Relaxed structures: GeF4

In GeF4, every F atom was replaced by Cl, Br or I. Each began in the structure of GeF4, and the atoms and the lattice relaxed within its symmetry.

GeF4 (C2/c), relaxed in HSE06+D3 (VASP):
{"group": "C2/c", "cell": {"a": 9.187, "b": 4.478, "c": 8.562, "beta": 117.05}, "sites": [["F", "8f", 0.117, 0.4758, 0.4218], ["F", "8f", 0.1189, 0.0349, 0.1951], ["Ge", "4e", 0, 0.2553, 0.25]]}

GeF4 (C2/c), relaxed in rev-vdW-DF2 (Quantum ESPRESSO):
{"group": "C2/c", "cell": {"a": 9.135, "b": 4.382, "c": 8.39, "beta": 116.95}, "sites": [["F", "8f", 0.1198, 0.4836, 0.4266], ["F", "8f", 0.1205, 0.0281, 0.1926], ["Ge", "4e", 0, 0.2557, 0.25]]}

GeF4 (C2/c), relaxed in r2SCAN+D3(BJ) (VASP):
{"group": "C2/c", "cell": {"a": 8.854, "b": 4.22, "c": 8.098, "beta": 116.93}, "sites": [["F", "8f", 0.1225, 0.488, 0.4317], ["F", "8f", 0.1229, 0.0152, 0.1904], ["Ge", "4e", 0, 0.2517, 0.25]]}

GeCl4 (C2/c), relaxed in HSE06+D3 (VASP):
{"group": "C2/c", "cell": {"a": 11.868, "b": 5.605, "c": 10.977, "beta": 117.53}, "sites": [["Cl", "8f", 0.1162, 0.4942, 0.4191], ["Cl", "8f", 0.1163, 0.0611, 0.197], ["Ge", "4e", 0, 0.2776, 0.25]]}

GeCl4 (C2/c), relaxed in rev-vdW-DF2 (Quantum ESPRESSO):
{"group": "C2/c", "cell": {"a": 11.472, "b": 5.369, "c": 10.571, "beta": 117.4}, "sites": [["Cl", "8f", 0.1214, 0.4978, 0.928], ["Cl", "8f", 0.1226, 0.0458, 0.1949], ["Ge", "4e", 0, 0.2741, 0.25]]}

GeCl4 (C2/c), relaxed in r2SCAN+D3(BJ) (VASP):
{"group": "C2/c", "cell": {"a": 11.416, "b": 5.341, "c": 10.512, "beta": 117.37}, "sites": [["Cl", "8f", 0.1207, 0.4998, 0.9269], ["Cl", "8f", 0.1217, 0.0459, 0.195], ["Ge", "4e", 0, 0.273, 0.25]]}

GeBr4 (C2/c), relaxed in HSE06+D3 (VASP):
{"group": "C2/c", "cell": {"a": 12.574, "b": 5.963, "c": 11.659, "beta": 117.47}, "sites": [["Br", "8f", 0.1174, 0.4959, 0.4222], ["Br", "8f", 0.1193, 0.0573, 0.1973], ["Ge", "4e", 0, 0.2768, 0.25]]}

GeBr4 (C2/c), relaxed in rev-vdW-DF2 (Quantum ESPRESSO):
{"group": "C2/c", "cell": {"a": 12.118, "b": 5.668, "c": 11.151, "beta": 117.25}, "sites": [["Br", "8f", 0.1234, 0.4955, 0.9326], ["Br", "8f", 0.1262, 0.0397, 0.1944], ["Ge", "4e", 0, 0.2726, 0.25]]}

GeBr4 (C2/c), relaxed in r2SCAN+D3(BJ) (VASP):
{"group": "C2/c", "cell": {"a": 12.104, "b": 5.677, "c": 11.176, "beta": 117.35}, "sites": [["Br", "8f", 0.1223, 0.4972, 0.9302], ["Br", "8f", 0.1247, 0.0431, 0.195], ["Ge", "4e", 0, 0.2732, 0.25]]}

GeI4 (C2/c), relaxed in HSE06+D3 (VASP):
{"group": "C2/c", "cell": {"a": 13.423, "b": 6.434, "c": 12.581, "beta": 117.59}, "sites": [["Ge", "4e", 0, 0.2795, 0.25], ["I", "8f", 0.1205, 0.4979, 0.9271], ["I", "8f", 0.1243, 0.0556, 0.1977]]}

GeI4 (C2/c), relaxed in rev-vdW-DF2 (Quantum ESPRESSO):
{"group": "C2/c", "cell": {"a": 13.054, "b": 6.032, "c": 11.858, "beta": 116.87}, "sites": [["Ge", "4e", 0, 0.2686, 0.25], ["I", "8f", 0.1266, 0.493, 0.94], ["I", "8f", 0.1306, 0.0273, 0.1924]]}

GeI4 (C2/c), relaxed in r2SCAN+D3(BJ) (VASP):
{"group": "C2/c", "cell": {"a": 13.111, "b": 6.133, "c": 12.064, "beta": 117.17}, "sites": [["Ge", "4e", 0, 0.2723, 0.25], ["I", "8f", 0.1243, 0.4948, 0.9347], ["I", "8f", 0.128, 0.0377, 0.1944]]}
